Magnetic moments of Mn4BAs2 (P-62m)

The starting structure is that of V4CP2 (P-62m), with V replaced by Mn, C replaced by B, and P replaced by As.

Method
VASP relaxed the atoms and the lattice in PBE, with PBE PAW potentials (B, Mn_pv, As), a 520 eV cutoff, Gaussian smearing of 0.1 eV and 3×3×8 k-points along the computed cell's own vectors. The spins are collinear and spin–orbit coupling is left out, so no moment has an orbital part. An atom's moment is the part within a sphere round it, so the atoms' moments needn't add up to the cell's. In a test, such moments on V to Ni lay typically 0.2 to 0.4 μB from measured ordered moments. In a test, a search of spin orders like the one below ended with antiparallel spins for three in four known antiferromagnets, and with parallel ones for seven in eight ferromagnets.

Computing times, on virtual CPUs of a shared server
Method | k-points | Work | Runs | Total CPU time
PBE (VASP) | 3×3×8 | 1 cell of 21 atoms, relaxed | 4 | 3.1 h
A total includes any relaxation, mostly from another method's geometry, and further runs for band edges, spin states, other properties or references, whose cells and meshes can differ.

The PBE formation energy is against the pure elements, each relaxed by the same method, and has no fitted corrections. In a test on known compounds, such values lay typically 0.05 eV per atom from measured enthalpies, and over 0.18 in one case of ten. It doesn't show whether the crystal is stable against other compounds.

Structure
The crystal is hexagonal, P-62m (No. 189), with a = 9.700 Å, c = 3.220 Å. These and the sites are of the conventional cell, and the computed one has 21 atoms.

Element | Site | Position | Spin moment in PBE (μB)
B | 3f | 0, 0.6674, 0 | −0.18
Mn | 3g | 0, 0.8044, 1/2 | 1.95
Mn | 3g | 0, 0.5307, 1/2 | 2.75
Mn | 6j | 0.2101, 0.4490, 0 | 2.19
As | 1a | 0, 0, 0 | −0.08
As | 2d | 1/3, 2/3, 1/2 | −0.10
As | 3g | 0, 0.2803, 1/2 | −0.12

Results
Property | Method and value
Net spin moment of the 21-atom cell | PBE gives 25.95 μB
Formation energy | PBE gives −0.151 eV/atom
Volume | PBE gives 12.50 Å³ per atom

In PBE the state given has parallel spins, and no gap or one of under 0.1 eV. Its spins started with sizes of 4 μB on Mn. The crystal was first relaxed from a start with parallel spins, and two other patterns of signs were then tried at that geometry. The first state is the one given. The nearest other had antiparallel spins that don't cancel, with a net moment of 22.69 μB for this cell, and lay 32 meV per atom of Mn above it. An order that wasn't tried may lie lower. The relaxation kept the symmetry of the atoms and their starting spins. Any distortions of under 0.02 Å were then averaged out.